Relaxed structures: RuAl2

In RuAl2, one Al atom in 32 was replaced by Si, Ge or Cd. All runs used one cell of 48 atoms, in which the atoms and the lattice relaxed.

RuAl2 (I4/mmm), relaxed in vdW-DF-cx (VASP):
{"group": "I4/mmm", "cell": {"a": 3.129, "c": 8.44}, "sites": [["Al", "4e", 0, 0, 0.3408], ["Ru", "2a", 0, 0, 0]]}

RuAl2 (I4/mmm), relaxed in rMS-RPBEl (VASP):
{"group": "I4/mmm", "cell": {"a": 3.134, "c": 8.514}, "sites": [["Al", "4e", 0, 0, 0.3413], ["Ru", "2a", 0, 0, 0]]}

Ge substituting for Al in RuAl2 (I4/mmm), 1 in 32, relaxed in r2SCAN (our DFT code):
{"group": "I4mm", "cell": {"a": 8.847, "c": 16.84}, "sites": [["Al", "2a", 0, 0, 0.331], ["Al", "2a", 0, 0, 0.67], ["Al", "2a", 0, 0, 0.83], ["Al", "4b", 0, 0.5, 0.1706], ["Al", "4b", 0, 0.5, 0.3298], ["Al", "8c", 0.2478, 0.2478, 0.6702], ["Al", "8c", 0.2499, 0.2499, 0.3298], ["Al", "8d", 0, 0.25, 0.4206], ["Al", "8d", 0, 0.2503, 0.5793], ["Al", "8d", 0, 0.2506, 0.9205], ["Al", "8d", 0, 0.2523, 0.0799], ["Ge", "2a", 0, 0, 0.1689], ["Ru", "2a", 0, 0, 0.0002], ["Ru", "2a", 0, 0, 0.5], ["Ru", "4b", 0, 0.5, 0.4996], ["Ru", "8c", 0.2493, 0.2493, 0.0005], ["Ru", "8d", 0, 0.2483, 0.2491], ["Ru", "8d", 0, 0.2501, 0.7503]]}

Ge substituting for Al in RuAl2 (I4/mmm), 1 in 32, relaxed in PBEsol (our DFT code):
{"group": "I4mm", "cell": {"a": 8.845, "c": 16.796}, "sites": [["Al", "2a", 0, 0, 0.3311], ["Al", "2a", 0, 0, 0.67], ["Al", "2a", 0, 0, 0.83], ["Al", "4b", 0, 0.5, 0.1706], ["Al", "4b", 0, 0.5, 0.3298], ["Al", "8c", 0.248, 0.248, 0.6701], ["Al", "8c", 0.2499, 0.2499, 0.3297], ["Al", "8d", 0, 0.2501, 0.4206], ["Al", "8d", 0, 0.2502, 0.5793], ["Al", "8d", 0, 0.2507, 0.9204], ["Al", "8d", 0, 0.252, 0.0799], ["Ge", "2a", 0, 0, 0.1691], ["Ru", "2a", 0, 0, 0.0001], ["Ru", "2a", 0, 0, 0.5], ["Ru", "4b", 0, 0.5, 0.4996], ["Ru", "8c", 0.2493, 0.2493, 0.0005], ["Ru", "8d", 0, 0.2482, 0.2491], ["Ru", "8d", 0, 0.2501, 0.7503]]}

Ge substituting for Al in RuAl2 (I4/mmm), 1 in 32, relaxed in SCAN (VASP):
{"group": "I4mm", "cell": {"a": 8.794, "c": 16.831}, "sites": [["Al", "2a", 0, 0, 0.3302], ["Al", "2a", 0, 0, 0.6704], ["Al", "2a", 0, 0, 0.8295], ["Al", "4b", 0, 0.5, 0.1709], ["Al", "4b", 0, 0.5, 0.3295], ["Al", "8c", 0.248, 0.248, 0.6706], ["Al", "8c", 0.2499, 0.2499, 0.3294], ["Al", "8d", 0, 0.25, 0.4209], ["Al", "8d", 0, 0.2503, 0.5789], ["Al", "8d", 0, 0.2507, 0.9208], ["Al", "8d", 0, 0.2519, 0.0794], ["Ge", "2a", 0, 0, 0.1697], ["Ru", "2a", 0, 0, 0.0001], ["Ru", "2a", 0, 0, 0.5001], ["Ru", "4b", 0, 0.5, 0.4996], ["Ru", "8c", 0.2494, 0.2494, 0.0004], ["Ru", "8d", 0, 0.2488, 0.2492], ["Ru", "8d", 0, 0.25, 0.7503]]}

Ge substituting for Al in RuAl2 (I4/mmm), 1 in 32, relaxed in rMS-RPBEl (VASP):
{"group": "I4mm", "cell": {"a": 8.881, "c": 16.975}, "sites": [["Al", "2a", 0, 0, 0.331], ["Al", "2a", 0, 0, 0.6702], ["Al", "2a", 0, 0, 0.8296], ["Al", "4b", 0, 0.5, 0.1706], ["Al", "4b", 0, 0.5, 0.3295], ["Al", "8c", 0.248, 0.248, 0.6703], ["Al", "8c", 0.25, 0.25, 0.3295], ["Al", "8d", 0, 0.2502, 0.4208], ["Al", "8d", 0, 0.2503, 0.579], ["Al", "8d", 0, 0.2507, 0.9207], ["Al", "8d", 0, 0.2514, 0.0797], ["Ge", "2a", 0, 0, 0.1705], ["Ru", "2a", 0, 0, 0.0001], ["Ru", "2a", 0, 0, 0.4999], ["Ru", "4b", 0, 0.5, 0.4997], ["Ru", "8c", 0.2493, 0.2493, 0.0004], ["Ru", "8d", 0, 0.2483, 0.2492], ["Ru", "8d", 0, 0.2501, 0.7502]]}

Ge substituting for Al in RuAl2 (I4/mmm), 1 in 32, relaxed in HSE06 (our DFT code):
{"group": "I4mm", "cell": {"a": 8.822, "c": 16.802}, "sites": [["Al", "2a", 0, 0, 0.3306], ["Al", "2a", 0, 0, 0.6705], ["Al", "2a", 0, 0, 0.8293], ["Al", "4b", 0, 0.5, 0.1711], ["Al", "4b", 0, 0.5, 0.3294], ["Al", "8c", 0.248, 0.248, 0.6705], ["Al", "8c", 0.25, 0.25, 0.3294], ["Al", "8d", 0, 0.2498, 0.421], ["Al", "8d", 0, 0.2504, 0.5789], ["Al", "8d", 0, 0.2505, 0.9209], ["Al", "8d", 0, 0.2525, 0.0795], ["Ge", "2a", 0, 0, 0.1691], ["Ru", "2a", 0, 0, 0.0004], ["Ru", "2a", 0, 0, 0.5003], ["Ru", "4b", 0, 0.5, 0.4995], ["Ru", "8c", 0.2492, 0.2492, 0.0004], ["Ru", "8d", 0, 0.2479, 0.2491], ["Ru", "8d", 0, 0.2504, 0.7502]]}

Cd substituting for Al in RuAl2 (I4/mmm), 1 in 32, relaxed in r2SCAN (our DFT code):
{"group": "I4mm", "cell": {"a": 8.852, "c": 16.97}, "sites": [["Al", "2a", 0, 0, 0.3272], ["Al", "2a", 0, 0, 0.6712], ["Al", "2a", 0, 0, 0.8294], ["Al", "4b", 0, 0.5, 0.1721], ["Al", "4b", 0, 0.5, 0.3304], ["Al", "8c", 0.2495, 0.2495, 0.8296], ["Al", "8c", 0.2499, 0.2499, 0.172], ["Al", "8d", 0, 0.2486, 0.4203], ["Al", "8d", 0, 0.2499, 0.92], ["Al", "8d", 0, 0.25, 0.5794], ["Al", "8d", 0, 0.2538, 0.0774], ["Cd", "2a", 0, 0, 0.1627], ["Ru", "2a", 0, 0, 0.5006], ["Ru", "2a", 0, 0, 0.9948], ["Ru", "4b", 0, 0.5, 0.4989], ["Ru", "8c", 0.2497, 0.2497, 0.4996], ["Ru", "8d", 0, 0.2494, 0.7505], ["Ru", "8d", 0, 0.2558, 0.2539]]}

Cd substituting for Al in RuAl2 (I4/mmm), 1 in 32, relaxed in PBEsol (our DFT code):
{"group": "I4mm", "cell": {"a": 8.848, "c": 16.924}, "sites": [["Al", "2a", 0, 0, 0.3268], ["Al", "2a", 0, 0, 0.6713], ["Al", "2a", 0, 0, 0.8294], ["Al", "4b", 0, 0.5, 0.1719], ["Al", "4b", 0, 0.5, 0.3305], ["Al", "8c", 0.2496, 0.2496, 0.8297], ["Al", "8c", 0.2497, 0.2497, 0.172], ["Al", "8d", 0, 0.2485, 0.4203], ["Al", "8d", 0, 0.2499, 0.92], ["Al", "8d", 0, 0.25, 0.5795], ["Al", "8d", 0, 0.2533, 0.0776], ["Cd", "2a", 0, 0, 0.1627], ["Ru", "2a", 0, 0, 0.5006], ["Ru", "2a", 0, 0, 0.9948], ["Ru", "4b", 0, 0.5, 0.499], ["Ru", "8c", 0.2497, 0.2497, 0.4996], ["Ru", "8d", 0, 0.2494, 0.7505], ["Ru", "8d", 0, 0.2558, 0.2537]]}

Cd substituting for Al in RuAl2 (I4/mmm), 1 in 32, relaxed in vdW-DF-cx (VASP):
{"group": "I4mm", "cell": {"a": 8.872, "c": 16.951}, "sites": [["Al", "2a", 0, 0, 0.3269], ["Al", "2a", 0, 0, 0.6712], ["Al", "2a", 0, 0, 0.8295], ["Al", "4b", 0, 0.5, 0.1719], ["Al", "4b", 0, 0.5, 0.3306], ["Al", "8c", 0.2496, 0.2496, 0.8297], ["Al", "8c", 0.2497, 0.2497, 0.1719], ["Al", "8d", 0, 0.2485, 0.4203], ["Al", "8d", 0, 0.2499, 0.9199], ["Al", "8d", 0, 0.25, 0.5795], ["Al", "8d", 0, 0.2534, 0.0776], ["Cd", "2a", 0, 0, 0.1626], ["Ru", "2a", 0, 0, 0.5007], ["Ru", "2a", 0, 0, 0.9947], ["Ru", "4b", 0, 0.5, 0.4989], ["Ru", "8c", 0.2497, 0.2497, 0.4996], ["Ru", "8d", 0, 0.2494, 0.7505], ["Ru", "8d", 0, 0.2559, 0.2538]]}

Cd substituting for Al in RuAl2 (I4/mmm), 1 in 32, relaxed in SCAN (VASP):
{"group": "I4mm", "cell": {"a": 8.799, "c": 16.967}, "sites": [["Al", "2a", 0, 0, 0.3259], ["Al", "2a", 0, 0, 0.6717], ["Al", "2a", 0, 0, 0.8292], ["Al", "4b", 0, 0.5, 0.1726], ["Al", "4b", 0, 0.5, 0.3302], ["Al", "8c", 0.2494, 0.2494, 0.8294], ["Al", "8c", 0.2499, 0.2499, 0.1726], ["Al", "8d", 0, 0.2482, 0.4206], ["Al", "8d", 0, 0.2501, 0.579], ["Al", "8d", 0, 0.2502, 0.9204], ["Al", "8d", 0, 0.2531, 0.077], ["Cd", "2a", 0, 0, 0.1618], ["Ru", "2a", 0, 0, 0.5007], ["Ru", "2a", 0, 0, 0.9945], ["Ru", "4b", 0, 0.5, 0.4988], ["Ru", "8c", 0.2497, 0.2497, 0.4993], ["Ru", "8d", 0, 0.2494, 0.7508], ["Ru", "8d", 0, 0.256, 0.2541]]}

Cd substituting for Al in RuAl2 (I4/mmm), 1 in 32, relaxed in rMS-RPBEl (VASP):
{"group": "I4mm", "cell": {"a": 8.887, "c": 17.102}, "sites": [["Al", "2a", 0, 0, 0.3262], ["Al", "2a", 0, 0, 0.6715], ["Al", "2a", 0, 0, 0.8293], ["Al", "4b", 0, 0.5, 0.1723], ["Al", "4b", 0, 0.5, 0.3303], ["Al", "8c", 0.2495, 0.2495, 0.8295], ["Al", "8c", 0.2498, 0.2498, 0.1723], ["Al", "8d", 0, 0.2484, 0.4205], ["Al", "8d", 0, 0.25, 0.9203], ["Al", "8d", 0, 0.2501, 0.5792], ["Al", "8d", 0, 0.2532, 0.0774], ["Cd", "2a", 0, 0, 0.1625], ["Ru", "2a", 0, 0, 0.5007], ["Ru", "2a", 0, 0, 0.995], ["Ru", "4b", 0, 0.5, 0.4989], ["Ru", "8c", 0.2497, 0.2497, 0.4995], ["Ru", "8d", 0, 0.2494, 0.7506], ["Ru", "8d", 0, 0.2558, 0.2537]]}

Cd substituting for Al in RuAl2 (I4/mmm), 1 in 32, relaxed in HSE06 (our DFT code):
{"group": "I4mm", "cell": {"a": 8.821, "c": 16.968}, "sites": [["Al", "2a", 0, 0, 0.3263], ["Al", "2a", 0, 0, 0.6718], ["Al", "2a", 0, 0, 0.8289], ["Al", "4b", 0, 0.5, 0.1727], ["Al", "4b", 0, 0.5, 0.33], ["Al", "8c", 0.2495, 0.2495, 0.8292], ["Al", "8c", 0.2497, 0.2497, 0.1726], ["Al", "8d", 0, 0.2484, 0.4208], ["Al", "8d", 0, 0.2499, 0.9205], ["Al", "8d", 0, 0.2499, 0.5789], ["Al", "8d", 0, 0.254, 0.0769], ["Cd", "2a", 0, 0, 0.1627], ["Ru", "2a", 0, 0, 0.5006], ["Ru", "2a", 0, 0, 0.9949], ["Ru", "4b", 0, 0.5, 0.4989], ["Ru", "8c", 0.2497, 0.2497, 0.4995], ["Ru", "8d", 0, 0.2494, 0.7506], ["Ru", "8d", 0, 0.256, 0.254]]}
